Relaxed structures: Ca5ZnO6

In Ca5ZnO6, one Zn atom in 4 was replaced by Ga, Hg or Bi. All runs used one cell of 48 atoms, in which the atoms and the lattice relaxed.

Ca5ZnO6 (C2/m), relaxed in r2SCAN:
{"group": "C2/m", "cell": {"a": 5.769, "b": 10.008, "c": 5.758, "beta": 109.36}, "sites": [["Ca", "2a", 0, 0, 0], ["Ca", "4g", 0, 0.336, 0], ["Ca", "4h", 0, 0.1672, 0.5], ["O", "4i", 0.2411, 0.5, 0.2583], ["O", "8j", 0.2445, 0.338, 0.7465], ["Zn", "2d", 0, 0.5, 0.5]]}

Ga substituting for Zn in Ca5ZnO6 (C2/m), 1 in 4, spin-polarized, relaxed in r2SCAN:
{"group": "C2/m", "cell": {"a": 14.533, "b": 10.031, "c": 11.073, "beta": 128.42}, "sites": [["Ca", "4g", 0, 0.3333, 0], ["Ca", "4h", 0, 0.167, 0.5], ["Ca", "4i", 0.1237, 0.5, 0.8747], ["Ca", "4i", 0.125, 0, 0.3761], ["Ca", "8j", 0.1254, 0.3366, 0.3763], ["Ca", "8j", 0.1259, 0.1644, 0.8742], ["Ca", "8j", 0.2493, 0.3324, 0.7494], ["Ga", "2a", 0, 0, 0], ["O", "4i", 0.0688, 0, 0.6898], ["O", "4i", 0.0703, 0.5, 0.1905], ["O", "4i", 0.1827, 0.5, 0.5616], ["O", "4i", 0.1867, 0, 0.0615], ["O", "8j", 0.06, 0.3385, 0.6825], ["O", "8j", 0.062, 0.1662, 0.1893], ["O", "8j", 0.1885, 0.3368, 0.0653], ["O", "8j", 0.1895, 0.1613, 0.5672], ["Zn", "2d", 0, 0.5, 0.5], ["Zn", "4i", 0.2491, 0.5, 0.2521]]}

Ga substituting for Zn in Ca5ZnO6 (C2/m), 1 in 4, spin-polarized, relaxed in PBEsol:
{"group": "C2/m", "cell": {"a": 14.467, "b": 9.979, "c": 11.017, "beta": 128.42}, "sites": [["Ca", "4g", 0, 0.3334, 0], ["Ca", "4h", 0, 0.167, 0.5], ["Ca", "4i", 0.1236, 0.5, 0.8747], ["Ca", "4i", 0.125, 0, 0.3761], ["Ca", "8j", 0.1255, 0.3366, 0.3764], ["Ca", "8j", 0.1258, 0.1644, 0.8742], ["Ca", "8j", 0.2493, 0.3325, 0.7495], ["Ga", "2a", 0, 0, 0], ["O", "4i", 0.068, 0, 0.6895], ["O", "4i", 0.0693, 0.5, 0.1902], ["O", "4i", 0.1835, 0.5, 0.5619], ["O", "4i", 0.1872, 0, 0.0616], ["O", "8j", 0.0602, 0.338, 0.6829], ["O", "8j", 0.0621, 0.1666, 0.1895], ["O", "8j", 0.1884, 0.3364, 0.065], ["O", "8j", 0.1893, 0.1618, 0.5668], ["Zn", "2d", 0, 0.5, 0.5], ["Zn", "4i", 0.2494, 0.5, 0.252]]}

Ga substituting for Zn in Ca5ZnO6 (C2/m), 1 in 4, spin-polarized, relaxed in r2SCAN+D3(BJ):
{"group": "C2/m", "cell": {"a": 14.474, "b": 9.986, "c": 11.024, "beta": 128.42}, "sites": [["Ca", "4g", 0, 0.3334, 0], ["Ca", "4h", 0, 0.1671, 0.5], ["Ca", "4i", 0.1236, 0.5, 0.8746], ["Ca", "4i", 0.1249, 0, 0.3762], ["Ca", "8j", 0.1255, 0.3365, 0.3764], ["Ca", "8j", 0.1258, 0.1646, 0.8742], ["Ca", "8j", 0.2493, 0.3325, 0.7495], ["Ga", "2a", 0, 0, 0], ["O", "4i", 0.069, 0, 0.6899], ["O", "4i", 0.07, 0.5, 0.1904], ["O", "4i", 0.1827, 0.5, 0.5617], ["O", "4i", 0.1867, 0, 0.0615], ["O", "8j", 0.06, 0.3386, 0.6824], ["O", "8j", 0.062, 0.1662, 0.1892], ["O", "8j", 0.1887, 0.337, 0.0656], ["O", "8j", 0.1895, 0.1613, 0.5672], ["Zn", "2d", 0, 0.5, 0.5], ["Zn", "4i", 0.2496, 0.5, 0.2517]]}

Ga substituting for Zn in Ca5ZnO6 (C2/m), 1 in 4, spin-polarized, relaxed in HSE06:
{"group": "C2/m", "cell": {"a": 14.543, "b": 10.04, "c": 11.081, "beta": 128.42}, "sites": [["Ca", "4g", 0, 0.3334, 0], ["Ca", "4h", 0, 0.167, 0.5], ["Ca", "4i", 0.1239, 0.5, 0.8748], ["Ca", "4i", 0.125, 0, 0.3761], ["Ca", "8j", 0.1254, 0.3368, 0.3761], ["Ca", "8j", 0.1258, 0.1642, 0.8742], ["Ca", "8j", 0.2493, 0.3324, 0.7494], ["Ga", "2a", 0, 0, 0], ["O", "4i", 0.069, 0, 0.6898], ["O", "4i", 0.0702, 0.5, 0.1905], ["O", "4i", 0.1823, 0.5, 0.5614], ["O", "4i", 0.1862, 0, 0.0614], ["O", "8j", 0.06, 0.3386, 0.6825], ["O", "8j", 0.0619, 0.1659, 0.189], ["O", "8j", 0.1887, 0.337, 0.0654], ["O", "8j", 0.1896, 0.1611, 0.5672], ["Zn", "2d", 0, 0.5, 0.5], ["Zn", "4i", 0.2495, 0.5, 0.2523]]}

Hg substituting for Zn in Ca5ZnO6 (C2/m), 1 in 4, relaxed in r2SCAN:
{"group": "C2/m", "cell": {"a": 14.573, "b": 10.051, "c": 11.1, "beta": 128.44}, "sites": [["Ca", "4g", 0, 0.3337, 0], ["Ca", "4h", 0, 0.1668, 0.5], ["Ca", "4i", 0.1226, 0.5, 0.8746], ["Ca", "4i", 0.1246, 0, 0.3763], ["Ca", "8j", 0.1258, 0.3371, 0.3777], ["Ca", "8j", 0.1266, 0.1648, 0.8736], ["Ca", "8j", 0.2489, 0.3322, 0.7493], ["Hg", "2a", 0, 0, 0], ["O", "4i", 0.0684, 0, 0.6897], ["O", "4i", 0.0712, 0.5, 0.1911], ["O", "4i", 0.1849, 0.5, 0.5636], ["O", "4i", 0.1932, 0, 0.0632], ["O", "8j", 0.0594, 0.3391, 0.6808], ["O", "8j", 0.0639, 0.1717, 0.1957], ["O", "8j", 0.1876, 0.335, 0.0641], ["O", "8j", 0.1896, 0.1601, 0.5683], ["Zn", "2d", 0, 0.5, 0.5], ["Zn", "4i", 0.2493, 0.5, 0.2561]]}

Hg substituting for Zn in Ca5ZnO6 (C2/m), 1 in 4, relaxed in PBEsol:
{"group": "C2/m", "cell": {"a": 14.501, "b": 9.997, "c": 11.041, "beta": 128.44}, "sites": [["Ca", "4g", 0, 0.3337, 0], ["Ca", "4h", 0, 0.1668, 0.5], ["Ca", "4i", 0.1226, 0.5, 0.8746], ["Ca", "4i", 0.1246, 0, 0.3763], ["Ca", "8j", 0.1258, 0.3372, 0.3777], ["Ca", "8j", 0.1266, 0.1647, 0.8737], ["Ca", "8j", 0.249, 0.3322, 0.7494], ["Hg", "2a", 0, 0, 0], ["O", "4i", 0.0676, 0, 0.6895], ["O", "4i", 0.0702, 0.5, 0.1907], ["O", "4i", 0.1858, 0.5, 0.5639], ["O", "4i", 0.1938, 0, 0.0634], ["O", "8j", 0.0596, 0.3386, 0.6813], ["O", "8j", 0.0641, 0.1722, 0.1959], ["O", "8j", 0.1875, 0.3346, 0.0638], ["O", "8j", 0.1894, 0.1607, 0.5679], ["Zn", "2d", 0, 0.5, 0.5], ["Zn", "4i", 0.2494, 0.5, 0.2558]]}

Hg substituting for Zn in Ca5ZnO6 (C2/m), 1 in 4, relaxed in r2SCAN+D3(BJ):
{"group": "C2/m", "cell": {"a": 14.509, "b": 10.006, "c": 11.051, "beta": 128.44}, "sites": [["Ca", "4g", 0, 0.3338, 0], ["Ca", "4h", 0, 0.1669, 0.5], ["Ca", "4i", 0.1223, 0.5, 0.8743], ["Ca", "4i", 0.1246, 0, 0.3765], ["Ca", "8j", 0.126, 0.3371, 0.3779], ["Ca", "8j", 0.1265, 0.165, 0.8737], ["Ca", "8j", 0.2489, 0.3322, 0.7492], ["Hg", "2a", 0, 0, 0], ["O", "4i", 0.0687, 0, 0.69], ["O", "4i", 0.071, 0.5, 0.1909], ["O", "4i", 0.1849, 0.5, 0.5637], ["O", "4i", 0.1933, 0, 0.0632], ["O", "8j", 0.0594, 0.3392, 0.6809], ["O", "8j", 0.0639, 0.1717, 0.1956], ["O", "8j", 0.1878, 0.3355, 0.0646], ["O", "8j", 0.1895, 0.1604, 0.5681], ["Zn", "2d", 0, 0.5, 0.5], ["Zn", "4i", 0.2493, 0.5, 0.2545]]}

Hg substituting for Zn in Ca5ZnO6 (C2/m), 1 in 4, relaxed in HSE06:
{"group": "C2/m", "cell": {"a": 14.577, "b": 10.058, "c": 11.107, "beta": 128.43}, "sites": [["Ca", "4g", 0, 0.3338, 0], ["Ca", "4h", 0, 0.1668, 0.5], ["Ca", "4i", 0.1231, 0.5, 0.8747], ["Ca", "4i", 0.1248, 0, 0.3764], ["Ca", "8j", 0.1256, 0.3372, 0.3772], ["Ca", "8j", 0.1266, 0.1646, 0.8737], ["Ca", "8j", 0.2488, 0.3321, 0.7491], ["Hg", "2a", 0, 0, 0], ["O", "4i", 0.0685, 0, 0.6897], ["O", "4i", 0.0711, 0.5, 0.191], ["O", "4i", 0.1842, 0.5, 0.563], ["O", "4i", 0.1921, 0, 0.063], ["O", "8j", 0.0595, 0.3391, 0.681], ["O", "8j", 0.0637, 0.1708, 0.1949], ["O", "8j", 0.1877, 0.3352, 0.0642], ["O", "8j", 0.1897, 0.16, 0.5684], ["Zn", "2d", 0, 0.5, 0.5], ["Zn", "4i", 0.2495, 0.5, 0.2562]]}

Bi substituting for Zn in Ca5ZnO6 (C2/m), 1 in 4, relaxed in r2SCAN:
{"group": "C2/m", "cell": {"a": 14.731, "b": 10.109, "c": 11.199, "beta": 128.55}, "sites": [["Bi", "2a", 0, 0, 0], ["Ca", "4g", 0, 0.336, 0], ["Ca", "4h", 0, 0.1626, 0.5], ["Ca", "4i", 0.1246, 0.5, 0.8765], ["Ca", "4i", 0.1297, 0, 0.3811], ["Ca", "8j", 0.1228, 0.3354, 0.3772], ["Ca", "8j", 0.1282, 0.1643, 0.8697], ["Ca", "8j", 0.246, 0.3294, 0.7474], ["O", "4i", 0.0511, 0, 0.6822], ["O", "4i", 0.0668, 0.5, 0.1913], ["O", "4i", 0.181, 0.5, 0.5616], ["O", "4i", 0.1888, 0, 0.0615], ["O", "8j", 0.0606, 0.3365, 0.682], ["O", "8j", 0.0644, 0.1673, 0.1907], ["O", "8j", 0.1831, 0.327, 0.0546], ["O", "8j", 0.192, 0.1629, 0.567], ["Zn", "2d", 0, 0.5, 0.5], ["Zn", "4i", 0.2415, 0.5, 0.2646]]}

Bi substituting for Zn in Ca5ZnO6 (C2/m), 1 in 4, relaxed in PBEsol:
{"group": "C2/m", "cell": {"a": 14.649, "b": 10.057, "c": 11.134, "beta": 128.53}, "sites": [["Bi", "2a", 0, 0, 0], ["Ca", "4g", 0, 0.3362, 0], ["Ca", "4h", 0, 0.163, 0.5], ["Ca", "4i", 0.1245, 0.5, 0.8762], ["Ca", "4i", 0.1296, 0, 0.3817], ["Ca", "8j", 0.1231, 0.3357, 0.377], ["Ca", "8j", 0.128, 0.1645, 0.8699], ["Ca", "8j", 0.2459, 0.3295, 0.747], ["O", "4i", 0.0521, 0, 0.6828], ["O", "4i", 0.066, 0.5, 0.1906], ["O", "4i", 0.1822, 0.5, 0.5619], ["O", "4i", 0.1893, 0, 0.0618], ["O", "8j", 0.0609, 0.336, 0.6829], ["O", "8j", 0.0643, 0.1679, 0.1909], ["O", "8j", 0.1837, 0.3278, 0.0557], ["O", "8j", 0.1913, 0.1637, 0.5662], ["Zn", "2d", 0, 0.5, 0.5], ["Zn", "4i", 0.242, 0.5, 0.2617]]}

Bi substituting for Zn in Ca5ZnO6 (C2/m), 1 in 4, relaxed in r2SCAN+D3(BJ):
{"group": "C2/m", "cell": {"a": 14.657, "b": 10.065, "c": 11.144, "beta": 128.52}, "sites": [["Bi", "2a", 0, 0, 0], ["Ca", "4g", 0, 0.3363, 0], ["Ca", "4h", 0, 0.1632, 0.5], ["Ca", "4i", 0.1243, 0.5, 0.8761], ["Ca", "4i", 0.1297, 0, 0.3818], ["Ca", "8j", 0.1233, 0.3356, 0.3771], ["Ca", "8j", 0.1279, 0.1646, 0.8698], ["Ca", "8j", 0.2459, 0.3296, 0.747], ["O", "4i", 0.0529, 0, 0.6831], ["O", "4i", 0.067, 0.5, 0.1909], ["O", "4i", 0.1815, 0.5, 0.5619], ["O", "4i", 0.1891, 0, 0.0617], ["O", "8j", 0.0605, 0.337, 0.6819], ["O", "8j", 0.0642, 0.1676, 0.1909], ["O", "8j", 0.1837, 0.3281, 0.0559], ["O", "8j", 0.1914, 0.1634, 0.5666], ["Zn", "2d", 0, 0.5, 0.5], ["Zn", "4i", 0.2424, 0.5, 0.2612]]}

Bi substituting for Zn in Ca5ZnO6 (C2/m), 1 in 4, relaxed in HSE06:
{"group": "C2/m", "cell": {"a": 14.747, "b": 10.12, "c": 11.216, "beta": 128.56}, "sites": [["Bi", "2a", 0, 0, 0], ["Ca", "4g", 0, 0.3358, 0], ["Ca", "4h", 0, 0.1624, 0.5], ["Ca", "4i", 0.1249, 0.5, 0.8768], ["Ca", "4i", 0.1294, 0, 0.3804], ["Ca", "8j", 0.1225, 0.3354, 0.3771], ["Ca", "8j", 0.1283, 0.1642, 0.87], ["Ca", "8j", 0.246, 0.3293, 0.7476], ["O", "4i", 0.0514, 0, 0.6823], ["O", "4i", 0.0675, 0.5, 0.1917], ["O", "4i", 0.1803, 0.5, 0.5611], ["O", "4i", 0.1879, 0, 0.0614], ["O", "8j", 0.0606, 0.3363, 0.6821], ["O", "8j", 0.0643, 0.1664, 0.1898], ["O", "8j", 0.183, 0.3271, 0.0543], ["O", "8j", 0.1924, 0.1622, 0.5674], ["Zn", "2d", 0, 0.5, 0.5], ["Zn", "4i", 0.2416, 0.5, 0.2664]]}
